Relaxed structures: In5GaP4Sb2

In In5GaP4Sb2, every Ga atom was replaced by B or Al. Each began in the structure of In5GaP4Sb2, and the atoms and the lattice relaxed within its symmetry.

In5GaP4Sb2 (Pm), relaxed in PBEsol (VASP):
{"group": "Pm", "cell": {"a": 7.383, "b": 4.255, "c": 10.437, "beta": 90.03}, "sites": [["Ga", "1b", 0.167, 0.5, 0.6865], ["In", "1a", 0.0024, 0, 0.9931], ["In", "1a", 0.3313, 0, 0.3215], ["In", "1a", 0.6657, 0, 0.6865], ["In", "1b", 0.4968, 0.5, 0.9998], ["In", "1b", 0.8355, 0.5, 0.3141], ["P", "1a", 0.0024, 0, 0.2375], ["P", "1a", 0.6659, 0, 0.9283], ["P", "1b", 0.167, 0.5, 0.9129], ["P", "1b", 0.4982, 0.5, 0.2451], ["Sb", "1a", 0.3204, 0, 0.5912], ["Sb", "1b", 0.8475, 0.5, 0.5836]]}

In5GaP4Sb2 (Pm), relaxed in BEEF-vdW (VASP):
{"group": "Pm", "cell": {"a": 7.532, "b": 4.34, "c": 10.649, "beta": 90.04}, "sites": [["Ga", "1b", 0.1669, 0.5, 0.6866], ["In", "1a", 0.0024, 0, 0.9933], ["In", "1a", 0.3313, 0, 0.321], ["In", "1a", 0.6657, 0, 0.687], ["In", "1b", 0.4969, 0.5, 0.9998], ["In", "1b", 0.8356, 0.5, 0.314], ["P", "1a", 0.0024, 0, 0.237], ["P", "1a", 0.666, 0, 0.9283], ["P", "1b", 0.1669, 0.5, 0.9127], ["P", "1b", 0.4983, 0.5, 0.2444], ["Sb", "1a", 0.3206, 0, 0.5916], ["Sb", "1b", 0.8472, 0.5, 0.5842]]}

In5BP4Sb2 (Pm), relaxed in PBEsol (VASP):
{"group": "Pm", "cell": {"a": 7.257, "b": 4.133, "c": 10.147, "beta": 90.61}, "sites": [["B", "1b", 0.1658, 0.5, 0.6889], ["In", "1a", 0.0044, 0, 0.9787], ["In", "1a", 0.3284, 0, 0.3348], ["In", "1a", 0.6647, 0, 0.6844], ["In", "1b", 0.4857, 0.5, 0.0001], ["In", "1b", 0.8433, 0.5, 0.314], ["P", "1a", 0.0099, 0, 0.2284], ["P", "1a", 0.6614, 0, 0.9314], ["P", "1b", 0.1641, 0.5, 0.8829], ["P", "1b", 0.4981, 0.5, 0.253], ["Sb", "1a", 0.2962, 0, 0.6111], ["Sb", "1b", 0.878, 0.5, 0.5924]]}

In5BP4Sb2 (Pm), relaxed in BEEF-vdW (VASP):
{"group": "Pm", "cell": {"a": 7.399, "b": 4.209, "c": 10.336, "beta": 90.65}, "sites": [["B", "1b", 0.1642, 0.5, 0.6909], ["In", "1a", 0.0037, 0, 0.9787], ["In", "1a", 0.3287, 0, 0.334], ["In", "1a", 0.6638, 0, 0.684], ["In", "1b", 0.4875, 0.5, 0.9997], ["In", "1b", 0.844, 0.5, 0.3141], ["P", "1a", 0.01, 0, 0.228], ["P", "1a", 0.6616, 0, 0.9304], ["P", "1b", 0.1641, 0.5, 0.8826], ["P", "1b", 0.4986, 0.5, 0.2525], ["Sb", "1a", 0.295, 0, 0.6115], ["Sb", "1b", 0.8786, 0.5, 0.5935]]}

In5AlP4Sb2 (Pm), relaxed in PBEsol (VASP):
{"group": "Pm", "cell": {"a": 7.385, "b": 4.263, "c": 10.449, "beta": 90.03}, "sites": [["Al", "1b", 0.1677, 0.5, 0.3114], ["In", "1a", 0.0017, 0, 0.0061], ["In", "1a", 0.3314, 0, 0.6796], ["In", "1a", 0.6649, 0, 0.315], ["In", "1b", 0.4983, 0.5, 0.0001], ["In", "1b", 0.8351, 0.5, 0.6856], ["P", "1a", 0.0017, 0, 0.7621], ["P", "1a", 0.666, 0, 0.0729], ["P", "1b", 0.1675, 0.5, 0.0849], ["P", "1b", 0.4985, 0.5, 0.7553], ["Sb", "1a", 0.3197, 0, 0.4102], ["Sb", "1b", 0.8475, 0.5, 0.4168]]}

In5AlP4Sb2 (Pm), relaxed in BEEF-vdW (VASP):
{"group": "Pm", "cell": {"a": 7.528, "b": 4.341, "c": 10.637, "beta": 90.02}, "sites": [["Al", "1b", 0.1673, 0.5, 0.6888], ["In", "1a", 0.0019, 0, 0.9933], ["In", "1a", 0.3315, 0, 0.321], ["In", "1a", 0.6644, 0, 0.6852], ["In", "1b", 0.498, 0.5, 0.9999], ["In", "1b", 0.8358, 0.5, 0.3142], ["P", "1a", 0.0024, 0, 0.237], ["P", "1a", 0.666, 0, 0.9272], ["P", "1b", 0.1674, 0.5, 0.9131], ["P", "1b", 0.4986, 0.5, 0.2445], ["Sb", "1a", 0.3182, 0, 0.5915], ["Sb", "1b", 0.8485, 0.5, 0.5843]]}
